Relaxed structures: SrPd6In6

One point defect at a time was put into SrPd6In6: In vacancy (site 1 of 3); In vacancy (site 3 of 3); Pd interstitial. The perfect cell has 26 atoms. Its lattice was held, and the atoms relaxed.

SrPd6In6 (C2/m), relaxed in r2SCAN:
{"group": "C2/m", "cell": {"a": 11.288, "b": 9.154, "c": 5.649, "beta": 120.03}, "sites": [["In", "4g", 0, 0.3413, 0], ["In", "4i", 0.1564, 0.5, 0.656], ["In", "4i", 0.182, 0, 0.682], ["Pd", "4e", 0.25, 0.25, 0], ["Pd", "4f", 0.25, 0.25, 0.5], ["Pd", "4h", 0, 0.239, 0.5], ["Sr", "2a", 0, 0, 0]]}

SrPd6In6 (C2/m), relaxed in PBEsol:
{"group": "C2/m", "cell": {"a": 11.172, "b": 9.12, "c": 5.587, "beta": 120.01}, "sites": [["In", "4g", 0, 0.3403, 0], ["In", "4i", 0.1567, 0.5, 0.6571], ["In", "4i", 0.1813, 0, 0.6814], ["Pd", "4e", 0.25, 0.25, 0], ["Pd", "4f", 0.25, 0.25, 0.5], ["Pd", "4h", 0, 0.2392, 0.5], ["Sr", "2a", 0, 0, 0]]}

A neutral In vacancy (site 1 of 3) in SrPd6In6 (C2/m), 26-atom cell, relaxed in r2SCAN:
25
Lattice="2.8243 -4.5768 -4.8867 -2.8243 -4.5768 4.8867 -8.4729 4.5768 -4.8867" pbc="T T T"
In -5.687 -0.105 -6.499
Pd -5.498 -2.457 -4.898
Pd -0.15 -2.457 -4.876
In -2.824 -1.53 -4.887
Pd -5.644 2.257 -4.866
In -5.689 -0.131 -3.401
In -5.745 -4.662 -3.179
In 0.076 -4.683 -3.153
Pd -7.035 2.129 -2.452
Pd -9.824 2.205 -2.541
Pd -4.263 2.183 -2.461
Pd -4.21 -2.394 -2.426
Pd -1.438 -2.447 -2.435
Pd 1.351 -2.372 -2.346
Pd -6.994 -2.33 -2.314
In -8.549 -0.106 -1.734
In -2.728 -0.085 -1.708
In -2.784 -4.708 -1.486
Sr 0 -7.477 0
In -5.649 -3.245 0
In 0 -2.465 0
Pd -2.829 -2.32 -0.021
Sr -5.649 -0.097 0
In -2.786 -4.682 1.612
Pd -4.303 -2.33 2.314

A neutral In vacancy (site 1 of 3) in SrPd6In6 (C2/m), 26-atom cell, relaxed in PBEsol:
25
Lattice="2.7937 -4.56 -4.8372 -2.7937 -4.56 4.8372 -8.3812 4.56 -4.8372" pbc="T T T"
In -5.626 -0.096 -6.418
Pd -5.464 -2.437 -4.844
Pd -0.124 -2.437 -4.83
In -2.794 -1.523 -4.837
Pd -5.576 2.265 -4.822
In -5.63 -0.116 -3.362
In 0.063 -4.657 -3.106
In -5.666 -4.641 -3.139
Pd -9.731 2.209 -2.492
Pd -4.17 -2.376 -2.404
Pd -1.422 -2.421 -2.418
Pd -6.959 2.139 -2.419
Pd -4.211 2.184 -2.434
Pd 1.35 -2.351 -2.345
Pd -6.928 -2.319 -2.316
In -8.444 -0.097 -1.731
In -2.715 -0.081 -1.698
In -2.751 -4.676 -1.475
Sr 0 -7.667 0
In -5.587 -3.211 0
In 0 -2.483 0
Pd -2.805 -2.295 -0.015
Sr -5.587 -0.084 0
In -2.755 -4.656 1.581
Pd -4.247 -2.319 2.316

A neutral In vacancy (site 3 of 3) in SrPd6In6 (C2/m), 26-atom cell, relaxed in r2SCAN:
25
Lattice="2.8243 -4.5768 -4.8867 -2.8243 -4.5768 4.8867 -8.4729 4.5768 -4.8867" pbc="T T T"
Pd -7.056 -2.242 -7.324
Pd -7.056 2.242 -7.324
In -5.546 0 -6.402
In -2.776 -1.461 -5.041
Pd -0.016 -2.364 -4.873
Pd -5.624 -2.312 -4.906
Sr -8.122 -4.577 -4.706
Sr -3.205 -4.577 -4.668
In -5.61 0 -3.317
In -0.014 -4.577 -3.178
Pd -1.442 -6.845 -2.452
Pd -7.036 -2.254 -2.478
Pd -1.442 -2.309 -2.452
Pd -4.229 -2.233 -2.475
Pd -4.229 2.233 -2.475
Pd -7.036 2.254 -2.478
In -8.496 0 -1.907
In -2.801 0 -1.646
In -2.905 -4.577 -1.464
In -5.601 -3.116 -0.155
In -0.053 -6.041 -0.037
In -0.053 -3.113 -0.037
Pd -8.449 -2.265 -0.02
Pd -2.84 -2.213 0.014
In -2.864 -4.577 1.616

A neutral In vacancy (site 3 of 3) in SrPd6In6 (C2/m), 26-atom cell, relaxed in PBEsol:
25
Lattice="2.7937 -4.56 -4.8372 -2.7937 -4.56 4.8372 -8.3812 4.56 -4.8372" pbc="T T T"
Pd -6.977 -2.244 -7.258
Pd -6.977 2.244 -7.258
In -5.481 0 -6.346
In -2.764 -1.463 -4.954
Pd -5.569 -2.32 -4.855
Pd -0.015 -2.353 -4.83
Sr -8.071 -4.56 -4.673
Sr -3.127 -4.56 -4.645
In -5.554 0 -3.288
In -0.009 -4.56 -3.143
Pd -6.96 -2.254 -2.452
Pd -6.96 2.254 -2.452
Pd -1.422 -6.82 -2.426
Pd -1.422 -2.3 -2.426
Pd -4.189 -2.242 -2.449
Pd -4.189 2.242 -2.449
In -8.398 0 -1.852
In -2.779 0 -1.644
In -2.89 -4.56 -1.469
In -5.557 -3.097 -0.117
In -0.032 -6.026 -0.033
In -0.032 -3.094 -0.033
Pd -8.363 -2.24 -0.018
Pd -2.808 -2.207 0.008
In -2.824 -4.56 1.59

A neutral Pd interstitial in SrPd6In6 (C2/m), 26-atom cell, relaxed in r2SCAN:
27
Lattice="2.8243 -4.5768 -4.8867 -2.8243 -4.5768 4.8867 -8.4729 4.5768 -4.8867" pbc="T T T"
In -4.968 0 -6.619
Pd -7.175 0 -5.411
Pd -5.404 -2.395 -5.057
In -2.803 -1.463 -4.879
Pd -0.233 -2.475 -4.811
In -5.481 -4.577 -3.361
In -5.459 0 -3.4
In -0.021 -4.577 -2.994
Pd -7.091 -2.198 -2.822
Pd -7.091 2.198 -2.822
Pd -1.492 -6.869 -2.354
Pd -4.284 -2.284 -2.441
Pd -1.492 -2.285 -2.354
Pd -4.284 2.284 -2.441
Pd 1.319 -6.869 -2.279
Pd 1.319 -2.285 -2.279
In -8.404 0 -1.912
In -2.82 0 -1.712
In -2.948 -4.577 -1.531
Pd -8.229 -2.182 -0.171
Sr -11.141 0 -0.092
Sr -5.593 0 -0.064
In -5.627 -3.114 0.008
Pd -3.058 -2.102 0.076
In -0.562 -6.172 0.154
In -0.562 -2.981 0.154
In -2.951 -4.577 1.563

A neutral Pd interstitial in SrPd6In6 (C2/m), 26-atom cell, relaxed in PBEsol:
27
Lattice="2.7937 -4.56 -4.8372 -2.7937 -4.56 4.8372 -8.3812 4.56 -4.8372" pbc="T T T"
In -4.889 0 -6.556
Pd -7.085 0 -5.378
Pd -5.381 -2.37 -4.994
Pd -0.22 -2.455 -4.769
In -2.781 -1.468 -4.836
In -5.415 -4.56 -3.343
In -5.411 0 -3.349
In -0.02 -4.56 -2.98
Pd -7.011 -2.183 -2.759
Pd -7.011 2.183 -2.759
Pd -4.238 -2.279 -2.419
Pd -4.238 2.279 -2.419
Pd -1.482 -6.842 -2.346
Pd 1.298 -6.841 -2.261
Pd -1.482 -2.278 -2.346
Pd 1.298 -2.279 -2.261
In -8.329 0 -1.871
In -2.789 0 -1.695
In -2.908 -4.56 -1.516
Pd -8.175 -2.19 -0.157
Sr -11.037 0 -0.077
Sr -5.528 0 -0.062
In -5.575 -3.092 0.001
In -0.524 -6.166 0.143
In -0.524 -2.954 0.143
Pd -3.014 -2.105 0.068
In -2.908 -4.56 1.552
